Relaxed structures: NiSi2

Biaxial strain was applied to NiSi2 in the (001) plane. Positive strain is tensile. The atoms and the rest of the lattice relaxed, so that the only stress is the imposed one.

NiSi2 (Fm-3m), -1.2% biaxial strain in the (001) plane, relaxed in PBE (GPAW):
{"group": "I4/mmm", "cell": {"a": 3.808, "c": 5.543}, "sites": [["Ni", "2a", 0, 0, 0], ["Si", "4d", 0, 0.5, 0.25]]}

NiSi2 (Fm-3m), +1.2% biaxial strain in the (001) plane, relaxed in PBE (GPAW):
{"group": "I4/mmm", "cell": {"a": 3.9, "c": 5.36}, "sites": [["Ni", "2a", 0, 0, 0], ["Si", "4d", 0, 0.5, 0.25]]}

NiSi2 (Fm-3m), +2.4% biaxial strain in the (001) plane, relaxed in PBE (GPAW):
{"group": "I4/mmm", "cell": {"a": 3.947, "c": 5.279}, "sites": [["Ni", "2a", 0, 0, 0], ["Si", "4d", 0, 0.5, 0.25]]}

NiSi2 (Fm-3m), +2.4% biaxial strain in the (001) plane, other dimensions held, relaxed in PBE (GPAW):
{"group": "I4/mmm", "cell": {"a": 3.947, "c": 5.451}, "sites": [["Ni", "2a", 0, 0, 0], ["Si", "4d", 0, 0.5, 0.25]]}
